Relaxed structures: Ge5Si2C

A uniaxial stress strained Ge5Si2C along [11-20]. Positive strain is tensile. Indices refer to the conventional cell of the ordered crystal (P3m1). The atoms and the rest of the lattice relaxed, so that the only stress is the imposed one.

Ge5Si2C (P3m1), -3% uniaxial strain along [11-20], relaxed in PBEsol (GPAW):
{"group": "Cm", "cell": {"a": 6.616, "b": 3.668, "c": 12.583, "beta": 90.1}, "sites": [["C", "2a", 0.1689, 0.5, 0.1554], ["Ge", "2a", 0.001, 0, 0.5863], ["Ge", "2a", 0.0048, 0, 0.1114], ["Ge", "2a", 0.1694, 0.5, 0.3152], ["Ge", "2a", 0.3291, 0, 0.6633], ["Ge", "2a", 0.497, 0.5, 0.3942], ["Si", "2a", 0.0005, 0, 0.9196], ["Si", "2a", 0.3292, 0, 0.8546]]}

Ge5Si2C (P3m1), -1.5% uniaxial strain along [11-20], relaxed in PBEsol (GPAW):
{"group": "Cm", "cell": {"a": 6.58, "b": 3.725, "c": 12.56, "beta": 90.04}, "sites": [["C", "2a", 0.1677, 0.5, 0.1555], ["Ge", "2a", 0.0004, 0, 0.5867], ["Ge", "2a", 0.0024, 0, 0.1113], ["Ge", "2a", 0.168, 0.5, 0.3157], ["Ge", "2a", 0.3313, 0, 0.6629], ["Ge", "2a", 0.4987, 0.5, 0.3941], ["Si", "2a", 0.0002, 0, 0.9191], ["Si", "2a", 0.3313, 0, 0.8547]]}

Ge5Si2C (P3m1), +1.5% uniaxial strain along [11-20], relaxed in PBEsol (GPAW):
{"group": "Cm", "cell": {"a": 6.52, "b": 3.838, "c": 12.509, "beta": 90.05}, "sites": [["C", "2a", 0.3346, 0, 0.1555], ["Ge", "2a", 0.0004, 0, 0.5874], ["Ge", "2a", 0.0024, 0, 0.1112], ["Ge", "2a", 0.1646, 0.5, 0.6623], ["Ge", "2a", 0.3348, 0, 0.3165], ["Ge", "2a", 0.4988, 0.5, 0.3936], ["Si", "2a", 0.0001, 0, 0.9183], ["Si", "2a", 0.1645, 0.5, 0.8552]]}

Ge5Si2C (P3m1), +3% uniaxial strain along [11-20], relaxed in PBEsol (GPAW):
{"group": "Cm", "cell": {"a": 6.491, "b": 3.895, "c": 12.484, "beta": 90.12}, "sites": [["C", "2a", 0.3362, 0, 0.1555], ["Ge", "2a", 0.0003, 0, 0.5878], ["Ge", "2a", 0.0053, 0, 0.1111], ["Ge", "2a", 0.1621, 0.5, 0.662], ["Ge", "2a", 0.3363, 0, 0.3169], ["Ge", "2a", 0.4976, 0.5, 0.3934], ["Si", "2a", 0, 0, 0.9178], ["Si", "2a", 0.1623, 0.5, 0.8555]]}

Ge5Si2C (P3m1), +3% uniaxial strain along [11-20], other dimensions held, relaxed in PBEsol (GPAW):
{"group": "Cm", "cell": {"a": 6.55, "b": 3.895, "c": 12.535, "beta": 90.0}, "sites": [["C", "2a", 0.3352, 0, 0.8442], ["Ge", "2a", 0.0003, 0, 0.4122], ["Ge", "2a", 0.0042, 0, 0.8889], ["Ge", "2a", 0.1632, 0.5, 0.3382], ["Ge", "2a", 0.3353, 0, 0.6831], ["Ge", "2a", 0.4979, 0.5, 0.6066], ["Si", "2a", 0.0002, 0, 0.0823], ["Si", "2a", 0.1637, 0.5, 0.1446]]}
